Relaxed structures: CsRbTlBi

Films of CsRbTlBi with (010) faces were cut to different thicknesses. Each has the bulk's composition, and bare surfaces. Indices refer to the conventional cell of the ordered crystal (Imm2). The in-plane lattice was held at the bulk's, and all atoms relaxed.

CsRbTlBi (Imm2), relaxed in PBEsol:
{"group": "Imm2", "cell": {"a": 4.777, "b": 6.274, "c": 11.466}, "sites": [["Bi", "2a", 0, 0, 0.5701], ["Cs", "2a", 0, 0, 0.9992], ["Rb", "2b", 0, 0.5, 0.8082], ["Tl", "2b", 0, 0.5, 0.237]]}

The (010) surface of CsRbTlBi (Imm2), 9.4 Å film, relaxed in r2SCAN:
12
Lattice="11.8916 0 0 0 4.8037 0 0 0 19.2713" pbc="T T F"
Rb 1.57 0 5.95
Tl 9.13 0 6.129
Cs 6.193 2.402 6.489
Bi 10.929 2.402 6.619
Cs 0.254 0 9.636
Bi 5.401 0 9.636
Tl 3.42 2.402 9.636
Rb 8.492 2.402 9.636
Bi 10.929 2.402 12.652
Cs 6.193 2.402 12.782
Tl 9.13 0 13.143
Rb 1.57 0 13.321

The (010) surface of CsRbTlBi (Imm2), 9.4 Å film, relaxed in PBEsol:
12
Lattice="11.464 0 0 0 4.7771 0 0 0 19.2713" pbc="T T F"
Rb 1.619 0 5.968
Tl 8.78 0 6.401
Cs 5.903 2.389 6.477
Bi 10.591 2.389 6.676
Cs 0.272 0 9.636
Bi 5.15 0 9.636
Tl 3.225 2.389 9.636
Rb 8.146 2.389 9.636
Bi 10.591 2.389 12.596
Cs 5.903 2.389 12.794
Tl 8.78 0 12.871
Rb 1.619 0 13.304

The (010) surface of CsRbTlBi (Imm2), 12.5 Å film, relaxed in r2SCAN:
16
Lattice="11.8916 0 0 0 4.8037 0 0 0 22.4069" pbc="T T F"
Cs 6.349 2.402 5.892
Tl 9.37 0 6.09
Rb 1.792 0 6.379
Bi 11.016 2.402 7.057
Bi 4.969 0 8.661
Rb 8.076 2.402 9.471
Tl 3.294 2.402 9.697
Cs 11.87 0 9.955
Cs 5.924 2.402 12.452
Tl 9.239 0 12.71
Rb 2.131 0 12.936
Bi 10.915 2.402 13.746
Bi 5.07 0 15.35
Rb 7.737 2.402 16.028
Tl 3.424 2.402 16.317
Cs 0.403 0 16.515

The (010) surface of CsRbTlBi (Imm2), 12.5 Å film, relaxed in PBEsol:
16
Lattice="11.464 0 0 0 4.7771 0 0 0 22.4069" pbc="T T F"
Cs 6.069 2.389 6.016
Tl 8.988 0 6.315
Rb 1.804 0 6.411
Bi 10.692 2.389 7.113
Bi 4.818 0 8.749
Rb 7.824 2.389 9.534
Tl 3.078 2.389 9.662
Cs 11.421 0 9.985
Cs 5.689 2.389 12.422
Tl 8.81 0 12.744
Rb 2.092 0 12.873
Bi 10.55 2.389 13.658
Bi 4.96 0 15.294
Rb 7.536 2.389 15.996
Tl 3.256 2.389 16.092
Cs 0.337 0 16.391

The (010) surface of CsRbTlBi (Imm2), 15.7 Å film, relaxed in r2SCAN:
20
Lattice="11.8916 0 0 0 4.8037 0 0 0 25.5426" pbc="T T F"
Tl 9.352 0 5.979
Cs 6.379 2.402 6.099
Rb 1.838 0 6.371
Bi 11.028 2.402 6.837
Bi 5.111 0 9.031
Rb 8.189 2.402 9.589
Cs 0.007 0 9.767
Tl 3.314 2.402 9.769
Rb 2.177 0 12.771
Tl 8.854 0 12.771
Cs 5.828 2.402 12.771
Bi 10.761 2.402 12.771
Cs 0.007 0 15.775
Tl 3.314 2.402 15.774
Rb 8.189 2.402 15.954
Bi 5.111 0 16.512
Bi 11.028 2.402 18.706
Rb 1.838 0 19.171
Cs 6.379 2.402 19.443
Tl 9.352 0 19.563

The (010) surface of CsRbTlBi (Imm2), 15.7 Å film, relaxed in PBEsol:
20
Lattice="11.464 0 0 0 4.7771 0 0 0 25.5426" pbc="T T F"
Tl 8.957 0 6.245
Cs 6.07 2.389 6.243
Rb 1.858 0 6.434
Bi 10.691 2.389 6.887
Bi 4.94 0 9.152
Rb 7.912 2.389 9.643
Tl 3.098 2.389 9.742
Cs 0.017 0 9.802
Rb 2.148 0 12.771
Tl 8.533 0 12.771
Cs 5.6 2.389 12.771
Bi 10.436 2.389 12.771
Cs 0.017 0 15.741
Tl 3.098 2.389 15.801
Rb 7.912 2.389 15.9
Bi 4.94 0 16.391
Bi 10.691 2.389 18.655
Rb 1.858 0 19.109
Tl 8.957 0 19.298
Cs 6.07 2.389 19.3
